Relaxed structures: Y2Te2S

One point defect at a time was put into a sheet of Y2Te2S: Y vacancy; S-on-Te antisite. The perfect cell has 35 atoms. Its lattice was held, and the atoms relaxed.

A neutral Y vacancy in a sheet of Y2Te2S, 35-atom cell, relaxed in PBE (GPAW):
34
Lattice="-2.0966 10.894 0 -8.3862 -7.2627 0 0 0 19.77" pbc="T T F"
Te -8.546 4.743 6.438
Te -2.062 8.392 6.389
Te -8.598 -2.517 6.511
Te -4.125 -2.318 6.451
Te -6.235 1.223 6.496
Te -0.846 1.4 6.548
Te -4.374 4.816 6.458
Y -6.39 -1.286 8.125
Y -1.961 -1.186 8.208
Y -8.453 2.304 8.228
Y -2.236 5.992 8.234
Y -6.39 6.203 8.205
Y -4.355 2.554 8.362
S -8.403 -0.054 9.849
S -4.11 0.077 9.77
S -4.241 7.314 9.842
S -6.158 -3.534 9.879
S -6.344 3.624 9.857
S -2.342 3.731 9.912
S -2.056 10.639 9.949
Y -8.424 -2.451 11.457
Y -2.112 1.207 11.484
Y -8.44 4.843 11.476
Y -4.206 -2.425 11.586
Y -6.317 1.196 11.605
Y -4.202 4.841 11.675
Y -2.113 8.477 11.672
Te -8.408 -4.845 13.181
Te -6.357 -1.235 13.233
Te -2.128 -1.163 13.296
Te -4.189 2.361 13.284
Te -8.359 2.469 13.289
Te -6.378 6.049 13.27
Te -2.053 5.998 13.309

A neutral S-on-Te antisite in a sheet of Y2Te2S, 35-atom cell, relaxed in PBE (GPAW):
35
Lattice="-2.0966 10.894 0 -8.3862 -7.2627 0 0 0 19.77" pbc="T T F"
Te -8.377 -2.445 6.461
Te -4.209 -2.443 6.466
Te -6.301 1.235 6.466
Te -2.069 1.208 6.466
Te -4.218 4.846 6.461
Te -2.08 8.493 6.461
S -8.386 4.842 7.03
Y -2.097 6.052 8.147
Y -8.334 -4.871 8.162
Y -6.294 -1.201 8.163
Y -2.103 -1.219 8.163
Y -4.182 2.42 8.163
Y -8.387 2.481 8.162
Y -6.341 6.022 8.162
S -6.291 -3.606 9.888
S -8.392 0.009 9.861
S -4.193 0 9.857
S -0.021 -0.014 9.888
S -6.267 3.62 9.888
S -2.086 3.631 9.861
S -4.199 7.253 9.861
Y -8.387 -2.413 11.569
Y -4.196 -2.421 11.574
Y -6.289 1.213 11.574
Y -2.095 1.208 11.574
Y -8.386 4.842 11.587
Y -4.186 4.838 11.569
Y -2.103 8.468 11.569
Te -8.388 -4.835 13.273
Te -6.289 -1.207 13.276
Te -2.1 -1.211 13.276
Te -8.391 2.416 13.273
Te -4.19 2.418 13.276
Te -6.283 6.05 13.273
Te -2.097 6.052 13.277
